Relaxed structures: Zr4InGeN2

One point defect at a time was put into Zr4InGeN2: N vacancy; N interstitial. The perfect cell has 32 atoms. Its lattice was held, and the atoms relaxed.

Zr4InGeN2 (P-6m2), relaxed in r2SCAN+SOC:
{"group": "P-6m2", "cell": {"a": 3.298, "c": 14.153}, "sites": [["Ge", "1d", "1/3", "2/3", 0.5], ["In", "1a", 0, 0, 0], ["N", "2i", "2/3", "1/3", 0.2617], ["Zr", "2g", 0, 0, 0.3514], ["Zr", "2h", "1/3", "2/3", 0.1749]]}

A neutral N vacancy in Zr4InGeN2 (P-6m2), 32-atom cell, relaxed in r2SCAN:
{"group": "P3m1", "cell": {"a": 6.597, "c": 14.155}, "sites": [["Ge", "1c", "2/3", "1/3", 0.4981], ["Ge", "3d", 0.1679, 0.3359, 0.5004], ["In", "1a", 0, 0, 0.9991], ["In", "3d", 0.5006, 0.0012, 0.9999], ["N", "1b", "1/3", "2/3", 0.7384], ["N", "3d", 0.3325, 0.1663, 0.7388], ["N", "3d", 0.3342, 0.1671, 0.262], ["Zr", "1a", 0, 0, 0.35], ["Zr", "1a", 0, 0, 0.6505], ["Zr", "1c", "2/3", "1/3", 0.1759], ["Zr", "1c", "2/3", "1/3", 0.8239], ["Zr", "3d", 0.1616, 0.3232, 0.1741], ["Zr", "3d", 0.167, 0.334, 0.8254], ["Zr", "3d", 0.5003, 0.0006, 0.6492], ["Zr", "3d", 0.504, 0.0081, 0.3514]]}

A neutral N vacancy in Zr4InGeN2 (P-6m2), 32-atom cell, relaxed in PBEsol:
{"group": "P3m1", "cell": {"a": 6.503, "c": 14.203}, "sites": [["Ge", "1b", "1/3", "2/3", 0.4988], ["Ge", "3d", 0.3316, 0.1658, 0.5001], ["In", "1c", "2/3", "1/3", 0.999], ["In", "3d", 0.1672, 0.3343, 0.9999], ["N", "1a", 0, 0, 0.7393], ["N", "3d", 0.0007, 0.5004, 0.2611], ["N", "3d", 0.5003, 0.0006, 0.7397], ["Zr", "1b", "1/3", "2/3", 0.1755], ["Zr", "1b", "1/3", "2/3", 0.8246], ["Zr", "1c", "2/3", "1/3", 0.3487], ["Zr", "1c", "2/3", "1/3", 0.6514], ["Zr", "3d", 0.1668, 0.3336, 0.6503], ["Zr", "3d", 0.1707, 0.3414, 0.3505], ["Zr", "3d", 0.3326, 0.1663, 0.8258], ["Zr", "3d", 0.3432, 0.1716, 0.1734]]}

A neutral N vacancy in Zr4InGeN2 (P-6m2), 32-atom cell, relaxed in r2SCAN+SOC:
{"group": "P3m1", "cell": {"a": 6.597, "c": 14.153}, "sites": [["Ge", "1b", "1/3", "2/3", 0.4981], ["Ge", "3d", 0.3307, 0.1654, 0.5004], ["In", "1c", "2/3", "1/3", 0.9991], ["In", "3d", 0.1673, 0.3345, 0.9999], ["N", "1a", 0, 0, 0.7385], ["N", "3d", 0.0009, 0.5004, 0.262], ["N", "3d", 0.5004, 0.0008, 0.7389], ["Zr", "1b", "1/3", "2/3", 0.1759], ["Zr", "1b", "1/3", "2/3", 0.8239], ["Zr", "1c", "2/3", "1/3", 0.3501], ["Zr", "1c", "2/3", "1/3", 0.6505], ["Zr", "3d", 0.167, 0.3339, 0.6493], ["Zr", "3d", 0.1707, 0.3414, 0.3514], ["Zr", "3d", 0.3327, 0.1664, 0.8255], ["Zr", "3d", 0.3435, 0.1717, 0.174]]}

A neutral N interstitial in Zr4InGeN2 (P-6m2), 32-atom cell, relaxed in r2SCAN:
{"group": "P3m1", "cell": {"a": 6.597, "c": 14.155}, "sites": [["Ge", "1b", "1/3", "2/3", 0.4991], ["Ge", "3d", 0.3374, 0.1687, 0.5004], ["In", "1c", "2/3", "1/3", 0.0017], ["In", "3d", 0.1714, 0.3427, 0.0028], ["N", "1a", 0, 0, 0.2627], ["N", "1a", 0, 0, 0.7222], ["N", "1a", 0, 0, 0.9034], ["N", "3d", 0.0008, 0.5004, 0.2635], ["N", "3d", 0.5013, 0.0027, 0.7377], ["Zr", "1b", "1/3", "2/3", 0.178], ["Zr", "1b", "1/3", "2/3", 0.8236], ["Zr", "1c", "2/3", "1/3", 0.3513], ["Zr", "1c", "2/3", "1/3", 0.6508], ["Zr", "3d", 0.1663, 0.3326, 0.3524], ["Zr", "3d", 0.1684, 0.3369, 0.6473], ["Zr", "3d", 0.3214, 0.1607, 0.8266], ["Zr", "3d", 0.3334, 0.1667, 0.1761]]}

A neutral N interstitial in Zr4InGeN2 (P-6m2), 32-atom cell, relaxed in PBEsol:
{"group": "P3m1", "cell": {"a": 6.503, "c": 14.203}, "sites": [["Ge", "1b", "1/3", "2/3", 0.4993], ["Ge", "3d", 0.3359, 0.1679, 0.5004], ["In", "1c", "2/3", "1/3", 0.0018], ["In", "3d", 0.1716, 0.3431, 0.003], ["N", "1a", 0, 0, 0.2614], ["N", "1a", 0, 0, 0.7252], ["N", "1a", 0, 0, 0.904], ["N", "3d", 0.0004, 0.5002, 0.262], ["N", "3d", 0.5007, 0.0014, 0.7391], ["Zr", "1b", "1/3", "2/3", 0.1773], ["Zr", "1b", "1/3", "2/3", 0.8239], ["Zr", "1c", "2/3", "1/3", 0.3501], ["Zr", "1c", "2/3", "1/3", 0.652], ["Zr", "3d", 0.1664, 0.3328, 0.3507], ["Zr", "3d", 0.1684, 0.3368, 0.649], ["Zr", "3d", 0.3232, 0.1616, 0.8266], ["Zr", "3d", 0.3336, 0.1668, 0.1754]]}

A neutral N interstitial in Zr4InGeN2 (P-6m2), 32-atom cell, relaxed in r2SCAN+SOC:
{"group": "P3m1", "cell": {"a": 6.597, "c": 14.153}, "sites": [["Ge", "1b", "1/3", "2/3", 0.4991], ["Ge", "3d", 0.3376, 0.1688, 0.5004], ["In", "1c", "2/3", "1/3", 0.0017], ["In", "3d", 0.1714, 0.3428, 0.0028], ["N", "1a", 0, 0, 0.2626], ["N", "1a", 0, 0, 0.7221], ["N", "1a", 0, 0, 0.9034], ["N", "3d", 0.0009, 0.5004, 0.2635], ["N", "3d", 0.5013, 0.0026, 0.7377], ["Zr", "1b", "1/3", "2/3", 0.178], ["Zr", "1b", "1/3", "2/3", 0.8237], ["Zr", "1c", "2/3", "1/3", 0.3512], ["Zr", "1c", "2/3", "1/3", 0.6509], ["Zr", "3d", 0.1663, 0.3325, 0.3524], ["Zr", "3d", 0.1685, 0.3369, 0.6473], ["Zr", "3d", 0.3214, 0.1607, 0.8266], ["Zr", "3d", 0.3334, 0.1667, 0.176]]}
